Relaxed structures: SiGe

Hydrostatic pressure was applied to SiGe. The atoms and the lattice relaxed at each pressure.

SiGe (P63mc), relaxed in WC (GPAW):
{"group": "P6_3mc", "cell": {"a": 3.913, "c": 6.46}, "sites": [["Ge", "2b", "1/3", "2/3", 0.0629], ["Si", "2b", "1/3", "2/3", 0.4371]]}

SiGe (P63mc), relaxed in MS0 (VASP):
{"group": "P6_3mc", "cell": {"a": 3.891, "c": 6.449}, "sites": [["Ge", "2b", "1/3", "2/3", 0.0638], ["Si", "2b", "1/3", "2/3", 0.4362]]}

SiGe (P63mc), relaxed in r2SCANh (VASP):
{"group": "P6_3mc", "cell": {"a": 3.894, "c": 6.442}, "sites": [["Ge", "2b", "1/3", "2/3", 0.0631], ["Si", "2b", "1/3", "2/3", 0.4369]]}

SiGe (P63mc), relaxed in AM05 (SIESTA):
{"group": "P6_3mc", "cell": {"a": 3.933, "c": 6.481}, "sites": [["Ge", "2b", "1/3", "2/3", 0.0628], ["Si", "2b", "1/3", "2/3", 0.4372]]}

SiGe (P63mc), at 1 GPa, relaxed in HSE06 (our DFT code):
{"group": "P6_3mc", "cell": {"a": 3.895, "c": 6.431}, "sites": [["Ge", "2b", "1/3", "2/3", 0.0629], ["Si", "2b", "1/3", "2/3", 0.4371]]}

SiGe (P63mc), at 1 GPa, relaxed in PBEsol (Quantum ESPRESSO):
{"group": "P6_3mc", "cell": {"a": 3.884, "c": 6.414}, "sites": [["Ge", "2b", "1/3", "2/3", 0.063], ["Si", "2b", "1/3", "2/3", 0.437]]}

SiGe (P63mc), at 1 GPa, relaxed in r2SCAN (our DFT code):
{"group": "P6_3mc", "cell": {"a": 3.889, "c": 6.429}, "sites": [["Ge", "2b", "1/3", "2/3", 0.063], ["Si", "2b", "1/3", "2/3", 0.437]]}

SiGe (P63mc), at 1 GPa, relaxed in WC (GPAW):
{"group": "P6_3mc", "cell": {"a": 3.897, "c": 6.436}, "sites": [["Ge", "2b", "1/3", "2/3", 0.063], ["Si", "2b", "1/3", "2/3", 0.437]]}

SiGe (P63mc), at 1 GPa, relaxed in rSCAN (VASP):
{"group": "P6_3mc", "cell": {"a": 3.896, "c": 6.44}, "sites": [["Ge", "2b", "1/3", "2/3", 0.0631], ["Si", "2b", "1/3", "2/3", 0.4369]]}

SiGe (P63mc), at 1 GPa, relaxed in MS0 (VASP):
{"group": "P6_3mc", "cell": {"a": 3.874, "c": 6.426}, "sites": [["Ge", "2b", "1/3", "2/3", 0.0639], ["Si", "2b", "1/3", "2/3", 0.4361]]}

SiGe (P63mc), at 1 GPa, relaxed in r2SCANh (VASP):
{"group": "P6_3mc", "cell": {"a": 3.879, "c": 6.419}, "sites": [["Ge", "2b", "1/3", "2/3", 0.0632], ["Si", "2b", "1/3", "2/3", 0.4368]]}

SiGe (P63mc), at 1 GPa, relaxed in AM05 (SIESTA):
{"group": "P6_3mc", "cell": {"a": 3.917, "c": 6.456}, "sites": [["Ge", "2b", "1/3", "2/3", 0.0628], ["Si", "2b", "1/3", "2/3", 0.4372]]}

SiGe (P63mc), at 2 GPa, relaxed in HSE06 (our DFT code):
{"group": "P6_3mc", "cell": {"a": 3.881, "c": 6.408}, "sites": [["Ge", "2b", "1/3", "2/3", 0.063], ["Si", "2b", "1/3", "2/3", 0.437]]}

SiGe (P63mc), at 2 GPa, relaxed in WC (GPAW):
{"group": "P6_3mc", "cell": {"a": 3.882, "c": 6.412}, "sites": [["Ge", "2b", "1/3", "2/3", 0.063], ["Si", "2b", "1/3", "2/3", 0.437]]}

SiGe (P63mc), at 2 GPa, relaxed in rSCAN (VASP):
{"group": "P6_3mc", "cell": {"a": 3.882, "c": 6.417}, "sites": [["Ge", "2b", "1/3", "2/3", 0.0631], ["Si", "2b", "1/3", "2/3", 0.4369]]}

SiGe (P63mc), at 2 GPa, relaxed in MS0 (VASP):
{"group": "P6_3mc", "cell": {"a": 3.86, "c": 6.403}, "sites": [["Ge", "2b", "1/3", "2/3", 0.0639], ["Si", "2b", "1/3", "2/3", 0.4361]]}

SiGe (P63mc), at 2 GPa, relaxed in r2SCANh (VASP):
{"group": "P6_3mc", "cell": {"a": 3.865, "c": 6.397}, "sites": [["Ge", "2b", "1/3", "2/3", 0.0632], ["Si", "2b", "1/3", "2/3", 0.4368]]}

SiGe (P63mc), at 2 GPa, relaxed in AM05 (SIESTA):
{"group": "P6_3mc", "cell": {"a": 3.9, "c": 6.433}, "sites": [["Ge", "2b", "1/3", "2/3", 0.0629], ["Si", "2b", "1/3", "2/3", 0.4371]]}

SiGe (P63mc), at 4 GPa, relaxed in HSE06 (our DFT code):
{"group": "P6_3mc", "cell": {"a": 3.854, "c": 6.367}, "sites": [["Ge", "2b", "1/3", "2/3", 0.063], ["Si", "2b", "1/3", "2/3", 0.437]]}

SiGe (P63mc), at 4 GPa, relaxed in PBEsol (Quantum ESPRESSO):
{"group": "P6_3mc", "cell": {"a": 3.841, "c": 6.347}, "sites": [["Ge", "2b", "1/3", "2/3", 0.0631], ["Si", "2b", "1/3", "2/3", 0.4369]]}

SiGe (P63mc), at 4 GPa, relaxed in r2SCAN (our DFT code):
{"group": "P6_3mc", "cell": {"a": 3.848, "c": 6.364}, "sites": [["Ge", "2b", "1/3", "2/3", 0.0632], ["Si", "2b", "1/3", "2/3", 0.4368]]}

SiGe (P63mc), at 4 GPa, relaxed in WC (GPAW):
{"group": "P6_3mc", "cell": {"a": 3.854, "c": 6.369}, "sites": [["Ge", "2b", "1/3", "2/3", 0.0631], ["Si", "2b", "1/3", "2/3", 0.4369]]}

SiGe (P63mc), at 4 GPa, relaxed in rSCAN (VASP):
{"group": "P6_3mc", "cell": {"a": 3.855, "c": 6.375}, "sites": [["Ge", "2b", "1/3", "2/3", 0.0632], ["Si", "2b", "1/3", "2/3", 0.4368]]}

SiGe (P63mc), at 4 GPa, relaxed in MS0 (VASP):
{"group": "P6_3mc", "cell": {"a": 3.834, "c": 6.357}, "sites": [["Ge", "2b", "1/3", "2/3", 0.0637], ["Si", "2b", "1/3", "2/3", 0.4363]]}

SiGe (P63mc), at 4 GPa, relaxed in r2SCANh (VASP):
{"group": "P6_3mc", "cell": {"a": 3.839, "c": 6.356}, "sites": [["Ge", "2b", "1/3", "2/3", 0.0633], ["Si", "2b", "1/3", "2/3", 0.4367]]}

SiGe (P63mc), at 4 GPa, relaxed in AM05 (SIESTA):
{"group": "P6_3mc", "cell": {"a": 3.871, "c": 6.384}, "sites": [["Ge", "2b", "1/3", "2/3", 0.0629], ["Si", "2b", "1/3", "2/3", 0.4371]]}
